Computed properties of Cu2MgWO4 (P4mm)

This crystal was built from Cu2ZnSnO4 (P4mm; itself made from SnO by substitution) by replacing Zn by Mg, then replacing Sn by W.

Method
VASP relaxed the cell in rev-vdW-DF2, with PBE PAW potentials (O, Mg, Cu, W_sv), a 520 eV cutoff, Gaussian smearing of 0.1 eV.

Computing times, on virtual CPUs of a shared server
Method | k-points | One run
rev-vdW-DF2 (VASP) | 10×10×5 | 1.8 min on 2 CPUs
MS2 (VASP) | 10×10×5 | 6.3 min on 2 CPUs
One run is the wall time to compute the 8-atom cell from scratch, at fixed geometry with those k-points, plus any analysis of its bands, orbitals and charges, which differs between methods.

A machine-learned potential finds that this structure, once disturbed, distorts and gains at least 241 meV per atom. The density of states is a broadened average over interpolated bands, and can be 20% or more from the value at the Fermi level itself.

Properties
Formation energy (eV/atom): rev-vdW-DF2 gives −1.177
Volume per atom (Å³): rev-vdW-DF2 gives 12.98
Density of states at E_F (states/eV per atom): rev-vdW-DF2 gives 0.34

It has no band gap in rev-vdW-DF2, and the states at the Fermi level are mainly W d.

Structure
The crystal is tetragonal (P4mm). Its primitive cell in POSCAR format:
Cu2MgWO4
1.0
3.8607 0 0
0 3.8607 0
0 0 6.9692
O Cu Mg W
4 2 1 1
Direct
0.5 0 0.0138
0 0.5 0.0138
0.5 0 0.5331
0 0.5 0.5331
0.5 0.5 0.3299
0.5 0.5 0.9771
0 0 0.0767
0 0 0.5226